Relaxed structures: BaAgCuSb2

One point defect at a time was put into BaAgCuSb2: Sb vacancy (4-fold site); Sb vacancy (5-fold site). The perfect cell has 30 atoms. Its lattice was held, and the atoms relaxed.

BaAgCuSb2 (P4/nmm), relaxed in r2SCAN:
{"group": "P4/nmm", "origin": 2, "cell": {"a": 4.772, "c": 11.076}, "sites": [["Ag", "2a", 0.25, 0.75, 0], ["Ba", "2c", 0.25, 0.25, 0.751], ["Cu", "2c", 0.25, 0.25, 0.3813], ["Sb", "2b", 0.25, 0.75, 0.5], ["Sb", "2c", 0.25, 0.25, 0.1441]]}

A neutral Sb vacancy (4-fold site) in BaAgCuSb2 (P4/nmm), 30-atom cell, relaxed in r2SCAN:
{"group": "C222", "cell": {"a": 6.748, "b": 20.245, "c": 11.076}, "sites": [["Ag", "2a", 0, 0, 0], ["Ag", "2b", 0, 0.5, 0], ["Ag", "4g", 0, 0.1664, 0], ["Ag", "4g", 0, 0.3333, 0], ["Ba", "4k", 0.25, 0.25, 0.249], ["Ba", "8l", 0.2488, 0.0833, 0.7475], ["Cu", "4k", 0.25, 0.25, 0.6158], ["Cu", "8l", 0.2242, 0.4116, 0.3785], ["Sb", "2c", 0, 0.5, 0.5], ["Sb", "4h", 0, 0.1617, 0.5], ["Sb", "4h", 0, 0.3299, 0.5], ["Sb", "4k", 0.25, 0.25, 0.8549], ["Sb", "8l", 0.2496, 0.0828, 0.1452]]}

A neutral Sb vacancy (4-fold site) in BaAgCuSb2 (P4/nmm), 30-atom cell, relaxed in PBEsol:
{"group": "C222", "cell": {"a": 6.663, "b": 19.988, "c": 10.89}, "sites": [["Ag", "2a", 0, 0, 0], ["Ag", "2b", 0, 0.5, 0], ["Ag", "4g", 0, 0.1665, 0], ["Ag", "4g", 0, 0.3332, 0], ["Ba", "4k", 0.25, 0.25, 0.2502], ["Ba", "8l", 0.2491, 0.0833, 0.7475], ["Cu", "4k", 0.25, 0.25, 0.6167], ["Cu", "8l", 0.2279, 0.4126, 0.3789], ["Sb", "2c", 0, 0.5, 0.5], ["Sb", "4h", 0, 0.1613, 0.5], ["Sb", "4h", 0, 0.3304, 0.5], ["Sb", "4k", 0.25, 0.25, 0.856], ["Sb", "8l", 0.2495, 0.0829, 0.1439]]}

A neutral Sb vacancy (5-fold site) in BaAgCuSb2 (P4/nmm), 30-atom cell, relaxed in r2SCAN:
{"group": "Cmm2", "cell": {"a": 6.748, "b": 20.245, "c": 11.076}, "sites": [["Ag", "4c", 0.25, 0.25, 0.0015], ["Ag", "8f", 0.2203, 0.0734, 0.9997], ["Ba", "2a", 0, 0, 0.2543], ["Ba", "2b", 0, 0.5, 0.7513], ["Ba", "4e", 0, 0.1692, 0.7573], ["Ba", "4e", 0, 0.3331, 0.2437], ["Cu", "2a", 0, 0, 0.5867], ["Cu", "2b", 0, 0.5, 0.3818], ["Cu", "4e", 0, 0.1663, 0.3801], ["Cu", "4e", 0, 0.3311, 0.6247], ["Sb", "2b", 0, 0.5, 0.1413], ["Sb", "4c", 0.25, 0.25, 0.5001], ["Sb", "4e", 0, 0.1654, 0.1421], ["Sb", "4e", 0, 0.3399, 0.8623], ["Sb", "8f", 0.2464, 0.4143, 0.5013]]}

A neutral Sb vacancy (5-fold site) in BaAgCuSb2 (P4/nmm), 30-atom cell, relaxed in PBEsol:
{"group": "Cmm2", "cell": {"a": 6.663, "b": 19.988, "c": 10.89}, "sites": [["Ag", "4c", 0.25, 0.25, 0.001], ["Ag", "8f", 0.2177, 0.0726, 0.9967], ["Ba", "2a", 0, 0, 0.2533], ["Ba", "2b", 0, 0.5, 0.7526], ["Ba", "4e", 0, 0.1685, 0.7571], ["Ba", "4e", 0, 0.3331, 0.2441], ["Cu", "2a", 0, 0, 0.5968], ["Cu", "2b", 0, 0.5, 0.3793], ["Cu", "4e", 0, 0.1665, 0.3793], ["Cu", "4e", 0, 0.3316, 0.6262], ["Sb", "2b", 0, 0.5, 0.1388], ["Sb", "4c", 0.25, 0.25, 0.5005], ["Sb", "4e", 0, 0.1654, 0.1406], ["Sb", "4e", 0, 0.34, 0.8658], ["Sb", "8f", 0.2469, 0.415, 0.5014]]}
